Relaxed structures: Hf2TiSnO8

A uniaxial stress strained Hf2TiSnO8 along [010]. Positive strain is tensile. Indices refer to the conventional cell of the ordered crystal (Immm). The atoms and the rest of the lattice relaxed, so that the only stress is the imposed one.

Hf2TiSnO8 (Immm), -0.75% uniaxial strain along [010], relaxed in PBEsol (VASP):
{"group": "Immm", "cell": {"a": 6.32, "b": 6.636, "c": 6.737}, "sites": [["Hf", "4f", 0.2483, 0, 0.5], ["O", "4g", 0, 0.3036, 0], ["O", "4h", 0, 0.2009, 0.5], ["O", "8m", 0.2379, 0.5, 0.3086], ["Sn", "2a", 0, 0, 0], ["Ti", "2b", 0, 0.5, 0.5]]}

Hf2TiSnO8 (Immm), +0.75% uniaxial strain along [010], relaxed in PBEsol (VASP):
{"group": "Immm", "cell": {"a": 6.281, "b": 6.737, "c": 6.746}, "sites": [["Hf", "4f", 0.2485, 0, 0.5], ["O", "4g", 0, 0.303, 0], ["O", "4h", 0, 0.2006, 0.5], ["O", "8m", 0.2376, 0.5, 0.3088], ["Sn", "2a", 0, 0, 0], ["Ti", "2b", 0, 0.5, 0.5]]}

Hf2TiSnO8 (Immm), +1.5% uniaxial strain along [010], relaxed in PBEsol (VASP):
{"group": "Immm", "cell": {"a": 6.263, "b": 6.75, "c": 6.787}, "sites": [["Hf", "4f", 0.2486, 0.5, 0], ["O", "4i", 0, 0, 0.3028], ["O", "4j", 0, 0.5, 0.2003], ["O", "8n", 0.2374, 0.3088, 0.5], ["Sn", "2a", 0, 0, 0], ["Ti", "2b", 0, 0.5, 0.5]]}

Hf2TiSnO8 (Immm), +1.5% uniaxial strain along [010], other dimensions held, relaxed in PBEsol (VASP):
{"group": "Immm", "cell": {"a": 6.299, "b": 6.741, "c": 6.787}, "sites": [["Hf", "4f", 0.2485, 0.5, 0], ["O", "4i", 0, 0, 0.3032], ["O", "4j", 0, 0.5, 0.1999], ["O", "8n", 0.2374, 0.3092, 0.5], ["Sn", "2a", 0, 0, 0], ["Ti", "2b", 0, 0.5, 0.5]]}
